Relaxed structures: W3ReSSe7

The amount of N in W3ReSSe7 was varied, by putting it in place of one Se atom (site 5 of 7) in cells of 24 and 12 atoms. In each cell the atoms and the lattice relaxed.

W3ReSSe7 (Pm), spin-polarized, relaxed in rVV10:
{"group": "Pm", "cell": {"a": 5.766, "b": 3.33, "c": 13.128, "beta": 90.08}, "sites": [["Re", "1a", 0.1471, 0, 0.7467], ["S", "1b", 0.3317, 0.5, 0.6372], ["Se", "1a", 0.1676, 0, 0.1204], ["Se", "1a", 0.1691, 0, 0.3808], ["Se", "1a", 0.8308, 0, 0.6122], ["Se", "1a", 0.8321, 0, 0.8808], ["Se", "1b", 0.3336, 0.5, 0.8732], ["Se", "1b", 0.6674, 0.5, 0.1208], ["Se", "1b", 0.6675, 0.5, 0.3802], ["W", "1a", 0.8352, 0, 0.2506], ["W", "1b", 0.3339, 0.5, 0.2504], ["W", "1b", 0.684, 0.5, 0.7466]]}

N substituting for Se (site 5 of 7) in W3ReSSe7 (Pm), 7.14% N, spin-polarized, relaxed in r2SCAN+rVV10:
24
Lattice="5.6289 -3.2718 -0.0059 -5.6289 -3.2718 0.0059 0.0157 3.2718 -12.989" pbc="T T T"
Se 1.889 -1.634 -11.4
Se -0.928 0 -11.402
Se 4.698 0 -11.401
Se 1.889 1.634 -11.4
W 0.953 -3.272 -9.72
W -1.86 -1.633 -9.716
W 3.769 -1.639 -9.722
W 0.95 0 -9.723
Se -0.928 -3.272 -8.04
Se -3.738 -1.641 -8.037
Se 1.891 -1.631 -8.043
Se -0.92 0 -8.032
Se 0.943 -3.272 -5.024
S 3.767 -1.672 -4.828
S -1.862 -1.6 -4.822
N 0.961 0 -4.381
Re -0.964 -3.272 -3.386
W -3.819 -1.774 -3.368
W 1.81 -1.498 -3.374
Re -0.795 0 -3.312
Se 0.939 -3.272 -1.762
Se -1.88 -4.919 -1.732
Se -1.88 -1.625 -1.732
Se -4.696 -3.272 -1.511

N substituting for Se (site 5 of 7) in W3ReSSe7 (Pm), 7.14% N, spin-polarized, relaxed in rVV10:
24
Lattice="5.7235 -3.3175 -0.0049 -5.7235 -3.3175 0.0049 0.0139 3.3175 -13.0083" pbc="T T T"
Se 1.929 -1.657 -11.442
Se -0.936 0 -11.446
Se 4.784 0 -11.441
Se 1.929 1.657 -11.442
W 0.976 -3.318 -9.731
W -1.884 -1.654 -9.727
W 3.839 -1.664 -9.732
W 0.972 0 -9.734
Se -0.937 -3.318 -8.021
Se -3.794 -1.665 -8.016
Se 1.93 -1.653 -8.021
Se -0.926 0 -8.008
Se 0.952 -3.318 -5.067
S 3.816 -1.698 -4.862
S -1.907 -1.619 -4.857
N 0.971 0 -4.401
Re -0.987 -3.318 -3.402
W -3.894 -1.801 -3.384
W 1.829 -1.517 -3.389
Re -0.809 0 -3.329
Se -1.924 -4.991 -1.71
Se 0.945 -3.318 -1.745
Se -1.924 -1.645 -1.71
Se -4.782 -3.318 -1.486

N substituting for Se (site 5 of 7) in W3ReSSe7 (Pm), 14.3% N, spin-polarized, relaxed in r2SCAN+rVV10:
12
Lattice="0 3.2187 0 5.572 0 -0.0119 0.0319 0 -12.8747" pbc="T T T"
Se 4.656 0 -11.302
Se 1.88 1.609 -11.296
W 0.95 0 -9.604
W 3.736 1.609 -9.6
Se 4.675 0 -7.912
Se 1.875 1.609 -7.903
S 3.739 1.609 -4.937
N 0.98 0 -4.421
W 1.744 1.609 -3.464
Re 4.769 0 -3.432
Se 3.694 1.609 -1.834
Se 0.927 0 -1.614

N substituting for Se (site 5 of 7) in W3ReSSe7 (Pm), 14.3% N, spin-polarized, relaxed in rVV10:
12
Lattice="0 3.2698 0 5.6607 0 -0.0125 0.0338 0 -12.8994" pbc="T T T"
Se 4.735 0 -11.351
Se 1.918 1.635 -11.344
W 0.971 0 -9.621
W 3.802 1.635 -9.615
Se 4.757 0 -7.896
Se 1.91 1.635 -7.887
S 3.79 1.635 -4.97
N 0.993 0 -4.442
Re 4.842 0 -3.451
W 1.764 1.635 -3.484
Se 3.747 1.635 -1.819
Se 0.938 0 -1.591
